Crystal record: Sr2CuAsO (P21/m)

This crystal was derived from Ba2CuAsO (P21/m) by replacing Ba by Sr.

Structure relaxed by HSE06 in our DFT code. Relaxed separately: r2SCAN (our DFT code), the machine-learned potential MACE-MPA-0 and r2SCAN+rVV10 (our DFT code).

Computing times, on virtual CPUs of a shared AMD EPYC server
Method | k-points | One run
HSE06 (our DFT code) | 3×4×2 | 64 s on 1 CPU
r2SCAN (our DFT code) | 4×7×3 | 68 s on 1 CPU
r2SCAN+rVV10 (our DFT code) | 4×7×3 | 36 s on 1 CPU
DD-r2SCANH (VASP) | 3×4×2 | not given
MACE-MPA-0 | n/a | under 1 s on 1 CPU
One run is the wall time to compute the 10-atom cell from scratch, at fixed geometry with those k-points, plus any analysis of its bands, orbitals and charges, which differs between methods. One run of DD-r2SCANH (VASP) leaves out the run for its permittivity. Semilocal runs correct the energies, forces and stresses of HSE06 (our DFT code) for a coarse k-mesh, and a single run's time leaves them out.

The HSE06 k-mesh is coarse, which can put its gap about 0.05 eV off.

data_Sr2CuAsO
_symmetry_space_group_name_H-M 'P21/m'
_symmetry_Int_Tables_number 11
_cell_length_a 6.672
_cell_length_b 4.058
_cell_length_c 8.275
_cell_angle_alpha 90
_cell_angle_beta 107.91
_cell_angle_gamma 90
loop_
_atom_site_label
_atom_site_fract_x
_atom_site_fract_y
_atom_site_fract_z
O1 0.157 0.25 0.165
Cu1 0.4741 0.25 0.2509
As1 0.3256 0.25 0.7019
Sr1 0.197 0.75 0.3827
Sr2 0.782 0.25 0.0304

Cu has 2 As at 2.39 and 1 O at 2.01 Å.

At 0 K, PBEsol in our DFT code finds no imaginary vibration at the zone centre.

Property | HSE06 | r2SCAN | MACE-MPA-0 | r2SCAN+rVV10
Band gap (eV) | 1.43 | 0.88 | n/a | 0.84
Formation energy (eV/atom) | −1.542 | −1.639 | −1.505 | −1.661
Volume per atom (Å³) | 21.32 | 21.20 | 21.58 | 20.90
Bulk modulus (GPa) | 61 | 63 | 54 | n/a
Harmonic-mean electron mass (m_e) | n/a | 0.750 | n/a | 0.737
Harmonic-mean hole mass (m_e) | n/a | 0.32 | n/a | 0.32
Shear modulus (GPa) | 38 | 40 | 32 | n/a
Debye temperature from elasticity (K) | 326 | 330 | 299 | n/a

SOGGA11 in the program VASP disagrees on the harmonic-mean electron mass, giving 0.197 m_e.